Relaxed structures: Ta5TiC3Si3

Biaxial strain was applied to Ta5TiC3Si3 in the (001) plane. Positive strain is tensile. Indices refer to the conventional cell of the ordered crystal (Cm). The atoms and the rest of the lattice relaxed, so that the only stress is the imposed one.

Ta5TiC3Si3 (Cm), -0.75% biaxial strain in the (001) plane, relaxed in PBEsol:
{"group": "Cm", "cell": {"a": 19.207, "b": 3.104, "c": 5.572, "beta": 102.73}, "sites": [["C", "2a", 0.2535, 0, 0.2428], ["C", "2a", 0.2545, 0.5, 0.731], ["C", "2a", 0.3887, 0.5, 0.5219], ["Si", "2a", 0.079, 0, 0.5411], ["Si", "2a", 0.09, 0.5, 0.8666], ["Si", "2a", 0.4214, 0, 0.0031], ["Ta", "2a", 0.0289, 0, 0.1061], ["Ta", "2a", 0.1849, 0.5, 0.351], ["Ta", "2a", 0.1971, 0, 0.865], ["Ta", "2a", 0.3176, 0, 0.6076], ["Ta", "2a", 0.3234, 0.5, 0.1371], ["Ti", "2a", 0.461, 0, 0.5268]]}

Ta5TiC3Si3 (Cm), -1.5% biaxial strain in the (001) plane, relaxed in PBEsol:
{"group": "Cm", "cell": {"a": 19.061, "b": 3.081, "c": 5.618, "beta": 102.53}, "sites": [["C", "2a", 0.1113, 0, 0.4798], ["C", "2a", 0.2462, 0, 0.2677], ["C", "2a", 0.2466, 0.5, 0.7532], ["Si", "2a", 0.0781, 0.5, 0.9974], ["Si", "2a", 0.4113, 0, 0.1421], ["Si", "2a", 0.4208, 0.5, 0.463], ["Ta", "2a", 0.1767, 0, 0.8601], ["Ta", "2a", 0.1823, 0.5, 0.3907], ["Ta", "2a", 0.3034, 0.5, 0.1294], ["Ta", "2a", 0.3156, 0, 0.6447], ["Ta", "2a", 0.4693, 0.5, 0.8947], ["Ti", "2a", 0.0384, 0.5, 0.4773]]}

Ta5TiC3Si3 (Cm), -2.25% biaxial strain in the (001) plane, relaxed in PBEsol:
{"group": "Cm", "cell": {"a": 18.916, "b": 3.058, "c": 5.664, "beta": 102.35}, "sites": [["C", "2a", 0.2532, 0.5, 0.7333], ["C", "2a", 0.2533, 0, 0.2497], ["C", "2a", 0.3888, 0.5, 0.5187], ["Si", "2a", 0.0796, 0, 0.5345], ["Si", "2a", 0.0875, 0.5, 0.8521], ["Si", "2a", 0.4221, 0, 0.0014], ["Ta", "2a", 0.032, 0, 0.1062], ["Ta", "2a", 0.1839, 0.5, 0.3583], ["Ta", "2a", 0.1963, 0, 0.8751], ["Ta", "2a", 0.3177, 0, 0.6103], ["Ta", "2a", 0.3235, 0.5, 0.1423], ["Ti", "2a", 0.462, 0, 0.5182]]}

Ta5TiC3Si3 (Cm), -2.25% biaxial strain in the (001) plane, other dimensions held, relaxed in PBEsol:
{"group": "Cm", "cell": {"a": 18.92, "b": 3.058, "c": 5.527, "beta": 102.61}, "sites": [["C", "2a", 0.2534, 0, 0.2464], ["C", "2a", 0.2539, 0.5, 0.7328], ["C", "2a", 0.3896, 0.5, 0.5237], ["Si", "2a", 0.0786, 0, 0.537], ["Si", "2a", 0.0889, 0.5, 0.8592], ["Si", "2a", 0.422, 0, 0.002], ["Ta", "2a", 0.0299, 0, 0.1028], ["Ta", "2a", 0.1833, 0.5, 0.3537], ["Ta", "2a", 0.1962, 0, 0.8698], ["Ta", "2a", 0.3178, 0, 0.6099], ["Ta", "2a", 0.324, 0.5, 0.1387], ["Ti", "2a", 0.4623, 0, 0.524]]}
